Relaxed structures: TaHf2NbSi4

In TaHf2NbSi4, every Si atom was replaced by C or Ge. Each began in the structure of TaHf2NbSi4, and the atoms and the lattice relaxed within its symmetry.

TaHf2NbSi4 (Pmmm), unstable to distortion according to a learned potential, relaxed in PBEsol:
{"group": "Pmmm", "cell": {"a": 3.673, "b": 4.656, "c": 7.574}, "sites": [["Hf", "1b", 0.5, 0, 0], ["Hf", "1e", 0, 0.5, 0], ["Nb", "1g", 0, 0.5, 0.5], ["Si", "2q", 0, 0, 0.2569], ["Si", "2t", 0.5, 0.5, 0.2563], ["Ta", "1d", 0.5, 0, 0.5]]}

TaHf2NbGe4 (Pmmm), held on the lattice of TaHf2NbSi4, relaxed in PBEsol:
{"group": "Pmmm", "cell": {"a": 3.674, "b": 4.656, "c": 7.573}, "sites": [["Ge", "2q", 0, 0, 0.2553], ["Ge", "2t", 0.5, 0.5, 0.2547], ["Hf", "1b", 0.5, 0, 0], ["Hf", "1e", 0, 0.5, 0], ["Nb", "1g", 0, 0.5, 0.5], ["Ta", "1d", 0.5, 0, 0.5]]}
